Relaxed structures: Zr2CuAu3

In Zr2CuAu3, a fraction x of the Zr atoms was replaced by Ti. Every composition used one cell of 12 atoms with 4 of these sites, and the atoms and the lattice relaxed.

Zr3TiCu2Au6 (I4mm), spin-polarized, relaxed in PBEsol (VASP):
{"group": "I4mm", "cell": {"a": 4.881, "c": 17.187}, "sites": [["Au", "2a", 0, 0, 0.3286], ["Au", "2a", 0, 0, 0.8313], ["Au", "4b", 0, 0.5, 0.086], ["Au", "4b", 0, 0.5, 0.4166], ["Cu", "2a", 0, 0, 0.1576], ["Cu", "2a", 0, 0, 0.6622], ["Ti", "2a", 0, 0, 0.9991], ["Zr", "2a", 0, 0, 0.5001], ["Zr", "4b", 0, 0.5, 0.2453]]}

ZrTiCuAu3 (Imm2), spin-polarized, relaxed in PBEsol (VASP):
{"group": "Imm2", "cell": {"a": 4.843, "b": 4.846, "c": 16.993}, "sites": [["Au", "2a", 0, 0, 0.3252], ["Au", "2a", 0, 0, 0.828], ["Au", "2b", 0, 0.5, 0.0909], ["Au", "2b", 0, 0.5, 0.4132], ["Au", "2b", 0, 0.5, 0.5848], ["Au", "2b", 0, 0.5, 0.9171], ["Cu", "2a", 0, 0, 0.1605], ["Cu", "2a", 0, 0, 0.665], ["Ti", "2a", 0, 0, 0.9991], ["Ti", "2b", 0, 0.5, 0.2463], ["Zr", "2a", 0, 0, 0.5001], ["Zr", "2b", 0, 0.5, 0.7446]]}

ZrTi3Cu2Au6 (I4mm), spin-polarized, relaxed in PBEsol (VASP):
{"group": "I4mm", "cell": {"a": 4.788, "c": 16.869}, "sites": [["Au", "2a", 0, 0, 0.0887], ["Au", "2a", 0, 0, 0.4158], ["Au", "2a", 0, 0, 0.5828], ["Au", "2a", 0, 0, 0.9198], ["Au", "4b", 0, 0.5, 0.328], ["Cu", "4b", 0, 0.5, 0.161], ["Ti", "2a", 0, 0, 0.2459], ["Ti", "4b", 0, 0.5, 0.4997], ["Zr", "2a", 0, 0, 0.7442]]}

Ti2CuAu3 (P4mm), spin-polarized, relaxed in r2SCAN (VASP):
{"group": "P4mm", "cell": {"a": 3.368, "c": 8.476}, "sites": [["Au", "1a", 0, 0, 0.1757], ["Au", "1a", 0, 0, 0.8338], ["Au", "1b", 0.5, 0.5, 0.6483], ["Cu", "1b", 0.5, 0.5, 0.3275], ["Ti", "1a", 0, 0, 0.4894], ["Ti", "1b", 0.5, 0.5, 0.0001]]}

Ti2CuAu3 (P4mm), spin-polarized, relaxed in PBEsol (VASP):
{"group": "P4mm", "cell": {"a": 3.348, "c": 8.354}, "sites": [["Au", "1a", 0, 0, 0.6494], ["Au", "1b", 0.5, 0.5, 0.1751], ["Au", "1b", 0.5, 0.5, 0.8332], ["Cu", "1a", 0, 0, 0.3274], ["Ti", "1a", 0, 0, 0.9999], ["Ti", "1b", 0.5, 0.5, 0.4899]]}
